Relaxed structures: Ca3Cu4Ga4

In Ca3Cu4Ga4, one Cu atom in 16 was replaced by Zn or Pt. All runs used one cell of 44 atoms, in which the atoms and the lattice relaxed.

Ca3Cu4Ga4 (I-43m), relaxed in HSE12:
{"group": "I-43m", "cell": {"a": 7.554}, "sites": [["Ca", "6b", 0, 0, 0.5], ["Cu", "8c", 0.1215, 0.1215, 0.8785], ["Ga", "8c", 0.1994, 0.1994, 0.1994]]}

Ca3Cu4Ga4 (I-43m), relaxed in HSE06:
{"group": "I-43m", "cell": {"a": 7.555}, "sites": [["Ca", "6b", 0, 0, 0.5], ["Cu", "8c", 0.1217, 0.1217, 0.8783], ["Ga", "8c", 0.1991, 0.1991, 0.1991]]}

Zn substituting for Cu in Ca3Cu4Ga4 (I-43m), 1 in 16, relaxed in r2SCAN:
{"group": "R3m", "cell": {"a": 10.578, "c": 25.957}, "sites": [["Ca", "9b", 0.1667, 0.3334, 0.8334], ["Ca", "9b", 0.1671, 0.3342, 0.5822], ["Ca", "9b", 0.1671, 0.3343, 0.3332], ["Ca", "9b", 0.1675, 0.3349, 0.0832], ["Cu", "3a", 0, 0, 0.3115], ["Cu", "3a", 0, 0, 0.5614], ["Cu", "3a", 0, 0, 0.8121], ["Cu", "9b", 0.0809, 0.1617, 0.7302], ["Cu", "9b", 0.0816, 0.1632, 0.4796], ["Cu", "9b", 0.0821, 0.1642, 0.9797], ["Cu", "9b", 0.0823, 0.1647, 0.2303], ["Ga", "3a", 0, 0, 0.1538], ["Ga", "3a", 0, 0, 0.4012], ["Ga", "3a", 0, 0, 0.6511], ["Ga", "3a", 0, 0, 0.9017], ["Ga", "9b", 0.1987, 0.3974, 0.6978], ["Ga", "9b", 0.2014, 0.4028, 0.4498], ["Ga", "9b", 0.2017, 0.4034, 0.9497], ["Ga", "9b", 0.2017, 0.4035, 0.1995], ["Zn", "3a", 0, 0, 0.0615]]}

Zn substituting for Cu in Ca3Cu4Ga4 (I-43m), 1 in 16, relaxed in PBEsol:
{"group": "R3m", "cell": {"a": 10.515, "c": 25.813}, "sites": [["Ca", "9b", 0.1667, 0.3335, 0.8334], ["Ca", "9b", 0.1671, 0.3343, 0.5821], ["Ca", "9b", 0.1672, 0.3343, 0.3332], ["Ca", "9b", 0.1675, 0.3349, 0.0832], ["Cu", "3a", 0, 0, 0.3113], ["Cu", "3a", 0, 0, 0.5611], ["Cu", "3a", 0, 0, 0.8118], ["Cu", "9b", 0.0805, 0.161, 0.7304], ["Cu", "9b", 0.0812, 0.1623, 0.4797], ["Cu", "9b", 0.0816, 0.1632, 0.9798], ["Cu", "9b", 0.0819, 0.1638, 0.2305], ["Ga", "3a", 0, 0, 0.1535], ["Ga", "3a", 0, 0, 0.4009], ["Ga", "3a", 0, 0, 0.6509], ["Ga", "3a", 0, 0, 0.9015], ["Ga", "9b", 0.1983, 0.3967, 0.6977], ["Ga", "9b", 0.201, 0.4021, 0.4499], ["Ga", "9b", 0.2013, 0.4026, 0.9498], ["Ga", "9b", 0.2013, 0.4027, 0.1996], ["Zn", "3a", 0, 0, 0.0614]]}

Zn substituting for Cu in Ca3Cu4Ga4 (I-43m), 1 in 16, relaxed in HSE12:
{"group": "R3m", "cell": {"a": 10.692, "c": 26.252}, "sites": [["Ca", "9b", 0.1669, 0.3337, 0.8334], ["Ca", "9b", 0.1669, 0.3338, 0.5821], ["Ca", "9b", 0.1672, 0.3345, 0.3332], ["Ca", "9b", 0.1676, 0.3352, 0.0832], ["Cu", "3a", 0, 0, 0.3111], ["Cu", "3a", 0, 0, 0.561], ["Cu", "3a", 0, 0, 0.8116], ["Cu", "9b", 0.0802, 0.1604, 0.7304], ["Cu", "9b", 0.0809, 0.1618, 0.4798], ["Cu", "9b", 0.0814, 0.1627, 0.9799], ["Cu", "9b", 0.0816, 0.1632, 0.2306], ["Ga", "3a", 0, 0, 0.1533], ["Ga", "3a", 0, 0, 0.4004], ["Ga", "3a", 0, 0, 0.6503], ["Ga", "3a", 0, 0, 0.901], ["Ga", "9b", 0.1975, 0.395, 0.6979], ["Ga", "9b", 0.2002, 0.4005, 0.4501], ["Ga", "9b", 0.2005, 0.401, 0.1996], ["Ga", "9b", 0.2006, 0.4012, 0.95], ["Zn", "3a", 0, 0, 0.061]]}

Zn substituting for Cu in Ca3Cu4Ga4 (I-43m), 1 in 16, relaxed in HSE06:
{"group": "R3m", "cell": {"a": 10.694, "c": 26.256}, "sites": [["Ca", "9b", 0.1668, 0.3337, 0.8333], ["Ca", "9b", 0.167, 0.3339, 0.5821], ["Ca", "9b", 0.1672, 0.3344, 0.3332], ["Ca", "9b", 0.1676, 0.3352, 0.0832], ["Cu", "3a", 0, 0, 0.3112], ["Cu", "3a", 0, 0, 0.561], ["Cu", "3a", 0, 0, 0.8117], ["Cu", "9b", 0.0803, 0.1606, 0.7304], ["Cu", "9b", 0.081, 0.162, 0.4797], ["Cu", "9b", 0.0815, 0.163, 0.9798], ["Cu", "9b", 0.0818, 0.1635, 0.2305], ["Ga", "3a", 0, 0, 0.1534], ["Ga", "3a", 0, 0, 0.4005], ["Ga", "3a", 0, 0, 0.6504], ["Ga", "3a", 0, 0, 0.9011], ["Ga", "9b", 0.1977, 0.3953, 0.6979], ["Ga", "9b", 0.2004, 0.4009, 0.45], ["Ga", "9b", 0.2007, 0.4014, 0.1996], ["Ga", "9b", 0.2008, 0.4016, 0.95], ["Zn", "3a", 0, 0, 0.0612]]}

Pt substituting for Cu in Ca3Cu4Ga4 (I-43m), 1 in 16, relaxed in r2SCAN:
{"group": "R3m", "cell": {"a": 10.564, "c": 26.056}, "sites": [["Ca", "9b", 0.0015, 0.5007, 0.2495], ["Ca", "9b", 0.167, 0.3341, 0.3335], ["Ca", "9b", 0.1671, 0.3342, 0.0825], ["Ca", "9b", 0.1672, 0.3344, 0.8327], ["Cu", "3a", 0, 0, 0.3126], ["Cu", "3a", 0, 0, 0.5612], ["Cu", "3a", 0, 0, 0.8108], ["Cu", "9b", 0.0815, 0.163, 0.9779], ["Cu", "9b", 0.0817, 0.1634, 0.7293], ["Cu", "9b", 0.0818, 0.1637, 0.4798], ["Cu", "9b", 0.0825, 0.1649, 0.2316], ["Ga", "3a", 0, 0, 0.1565], ["Ga", "3a", 0, 0, 0.402], ["Ga", "3a", 0, 0, 0.6509], ["Ga", "3a", 0, 0, 0.9001], ["Ga", "9b", 0.2011, 0.4023, 0.1991], ["Ga", "9b", 0.2013, 0.4026, 0.6983], ["Ga", "9b", 0.2017, 0.4034, 0.4493], ["Ga", "9b", 0.2019, 0.4038, 0.95], ["Pt", "3a", 0, 0, 0.0657]]}

Pt substituting for Cu in Ca3Cu4Ga4 (I-43m), 1 in 16, relaxed in PBEsol:
{"group": "R3m", "cell": {"a": 10.502, "c": 25.92}, "sites": [["Ca", "9b", 0.0014, 0.5007, 0.2494], ["Ca", "9b", 0.1669, 0.3338, 0.0825], ["Ca", "9b", 0.1671, 0.3341, 0.3335], ["Ca", "9b", 0.1673, 0.3345, 0.8328], ["Cu", "3a", 0, 0, 0.3124], ["Cu", "3a", 0, 0, 0.5609], ["Cu", "3a", 0, 0, 0.8105], ["Cu", "9b", 0.0811, 0.1621, 0.9781], ["Cu", "9b", 0.0812, 0.1624, 0.7294], ["Cu", "9b", 0.0814, 0.1628, 0.4799], ["Cu", "9b", 0.0821, 0.1641, 0.2319], ["Ga", "3a", 0, 0, 0.1564], ["Ga", "3a", 0, 0, 0.4018], ["Ga", "3a", 0, 0, 0.6506], ["Ga", "3a", 0, 0, 0.8998], ["Ga", "9b", 0.2006, 0.4012, 0.6981], ["Ga", "9b", 0.2007, 0.4014, 0.1991], ["Ga", "9b", 0.2013, 0.4026, 0.4493], ["Ga", "9b", 0.2015, 0.403, 0.9501], ["Pt", "3a", 0, 0, 0.0652]]}

Pt substituting for Cu in Ca3Cu4Ga4 (I-43m), 1 in 16, relaxed in HSE12:
{"group": "R3m", "cell": {"a": 10.679, "c": 26.302}, "sites": [["Ca", "9b", 0.0018, 0.5009, 0.2499], ["Ca", "9b", 0.1667, 0.3334, 0.3334], ["Ca", "9b", 0.1669, 0.3339, 0.8327], ["Ca", "9b", 0.167, 0.334, 0.0826], ["Cu", "3a", 0, 0, 0.312], ["Cu", "3a", 0, 0, 0.5607], ["Cu", "3a", 0, 0, 0.8098], ["Cu", "9b", 0.0809, 0.1618, 0.9782], ["Cu", "9b", 0.0812, 0.1624, 0.4799], ["Cu", "9b", 0.0814, 0.1628, 0.729], ["Cu", "9b", 0.0815, 0.1629, 0.2314], ["Ga", "3a", 0, 0, 0.1549], ["Ga", "3a", 0, 0, 0.4012], ["Ga", "3a", 0, 0, 0.65], ["Ga", "3a", 0, 0, 0.899], ["Ga", "9b", 0.2001, 0.4002, 0.1995], ["Ga", "9b", 0.2007, 0.4014, 0.4494], ["Ga", "9b", 0.2009, 0.4018, 0.9501], ["Ga", "9b", 0.2016, 0.4032, 0.6996], ["Pt", "3a", 0, 0, 0.0651]]}

Pt substituting for Cu in Ca3Cu4Ga4 (I-43m), 1 in 16, relaxed in HSE06:
{"group": "R3m", "cell": {"a": 10.68, "c": 26.311}, "sites": [["Ca", "9b", 0.0017, 0.5009, 0.2499], ["Ca", "9b", 0.1668, 0.3335, 0.3334], ["Ca", "9b", 0.1669, 0.3338, 0.0826], ["Ca", "9b", 0.167, 0.3339, 0.8327], ["Cu", "3a", 0, 0, 0.3121], ["Cu", "3a", 0, 0, 0.5608], ["Cu", "3a", 0, 0, 0.81], ["Cu", "9b", 0.081, 0.162, 0.9781], ["Cu", "9b", 0.0813, 0.1627, 0.4799], ["Cu", "9b", 0.0814, 0.1629, 0.7291], ["Cu", "9b", 0.0816, 0.1632, 0.2314], ["Ga", "3a", 0, 0, 0.1551], ["Ga", "3a", 0, 0, 0.4013], ["Ga", "3a", 0, 0, 0.6502], ["Ga", "3a", 0, 0, 0.8992], ["Ga", "9b", 0.2002, 0.4005, 0.1994], ["Ga", "9b", 0.2009, 0.4017, 0.4494], ["Ga", "9b", 0.201, 0.4021, 0.9501], ["Ga", "9b", 0.2016, 0.4031, 0.6993], ["Pt", "3a", 0, 0, 0.0651]]}
